Magnetic moments of Bi4CrCo3O12 (R3)

The starting structure is that of Bi2CrFeO6 (R3), with the Cr on one of its sites replaced by Co, and Fe replaced by Co.

Method
VASP relaxed the atoms and the lattice in PBE+U, with PBE PAW potentials (O, Cr_pv, Co, Bi), a 520 eV cutoff, Gaussian smearing of 0.05 eV, U = 3.7 eV on Cr d, U = 3.32 eV on Co d and 5×5×5 k-points along the computed cell's own vectors. r2SCAN was run once at that geometry, with no U, from the same starting spins. Its potential for Cr has the 3p shell in the core. The spins are collinear and spin–orbit coupling is left out, so no moment has an orbital part. An atom's moment is the part within a sphere round it, so the atoms' moments needn't add up to the cell's. In a test, such moments on V to Ni lay typically 0.2 to 0.4 μB from measured ordered moments. In a test, a search of spin orders like the one below ended with antiparallel spins for three in four known antiferromagnets, and with parallel ones for seven in eight ferromagnets.

Computing times, on virtual CPUs of a shared Intel Xeon server
Method | k-points | Work | Runs | Total CPU time
PBE+U (VASP) | 5×5×5 | 1 cell of 20 atoms, relaxed | 31 | 36 h
r2SCAN (VASP) | 5×5×5 | 1 cell of 20 atoms, fixed geometry | 1 | 70 min
A total includes any relaxation, mostly from another method's geometry, and further runs for band edges, spin states, other properties or references, whose cells and meshes can differ.

In a metal, r2SCAN tends to overstate moments. The PBE+U formation energy is against the pure elements, each relaxed by the same method but with no U on Cr or Co. It includes the fitted corrections of Wang et al. (2021) that the Materials Project uses: −0.687 eV for each O, −1.999 eV for each Cr and −1.638 eV for each Co. In a test on known compounds, such values lay typically 0.05 eV per atom from measured enthalpies, and over 0.18 in one case of ten. It doesn't show whether the crystal is stable against other compounds.

Structure
The crystal is trigonal, R3 (No. 146, hexagonal axes), with a = 5.586 Å, c = 28.321 Å. These and the sites are of the conventional cell, and the computed one has 20 atoms.

Element | Site | Position | Spin moment in PBE+U (μB) | Spin moment in r2SCAN (μB)
O | 9b | 0.6080, 0.0187, 0.0181 | 0.18 | 0.13
O | 9b | 0.3249, 0.2526, 0.1869 | 0.17 | 0.14
O | 9b | 0.0783, 0.3528, 0.1024 | 0.24 | 0.24
O | 9b | 0.4164, 0.0287, 0.2677 | 0.14 | 0.06
Cr | 3a | 0, 0, 0.8885 | −2.78 | −2.56
Co | 3a | 0, 0, 0.3834 | 2.84 | 2.85
Co | 3a | 0, 0, 0.1334 | 2.84 | 2.87
Co | 3a | 0, 0, 0.6350 | −2.58 | −2.62
Bi | 3a | 0, 0, 0.7449 | 0.04 | 0.02
Bi | 3a | 0, 0, 0.2441 | 0.05 | 0.02
Bi | 3a | 0, 0, 0.9971 | 0.03 | 0.00
Bi | 3a | 0, 0, 0.4938 | 0.03 | 0.00

Results
Net spin moment of the 20-atom cell: PBE+U gives 2.94 μB, r2SCAN gives 2.40 μB
Formation energy: PBE+U gives −1.536 eV/atom
Volume: PBE+U gives 12.76 Å³ per atom

In PBE+U the state given has antiparallel spins that don't cancel, and no gap or one of under 0.1 eV. Its spins started with sizes of 4 μB on Cr and 4 μB on Co. The crystal was first relaxed from a start with parallel spins, and two other patterns of signs were then tried at that geometry. The lower lay 41 meV per atom of Co or Cr below the first state, so it was relaxed in its turn and is the one given. The first had parallel spins, with a net moment of 13.00 μB for this cell. An order that wasn't tried may lie lower. The same was done from low starting moments on Co, which ended 1 meV per atom higher, with up to 0.1 μB on Co. The relaxation kept the symmetry of the atoms and their starting spins. Any distortions of under 0.02 Å were then averaged out. r2SCAN reached another spin state than PBE+U did.